Relaxed structures: InAlO3

In InAlO3, every In atom was replaced by Sc, Ga or Bi. Each began in the structure of InAlO3, and the atoms and the lattice relaxed within its symmetry.

ScAlO3 (R3c), relaxed in r2SCAN:
{"group": "R3c", "cell": {"a": 5.068, "c": 13.159}, "sites": [["Al", "6a", 0, 0, 0.1491], ["O", "18b", 0.0139, 0.3957, 0.9117], ["Sc", "6a", 0, 0, 0.3659]]}

BiAlO3 (R3c), held on the lattice of InAlO3, relaxed in r2SCAN:
{"group": "R3c", "cell": {"a": 5.141, "c": 13.333}, "sites": [["Al", "6a", 0, 0, 0.1495], ["Bi", "6a", 0, 0, 0.377], ["O", "18b", 0.0082, 0.4711, 0.9078]]}

BiAlO3 (R3c), held on the lattice of InAlO3, relaxed in PBEsol:
{"group": "R3c", "cell": {"a": 5.147, "c": 13.341}, "sites": [["Al", "6a", 0, 0, 0.1496], ["Bi", "6a", 0, 0, 0.3788], ["O", "18b", 0.0078, 0.4671, 0.9072]]}
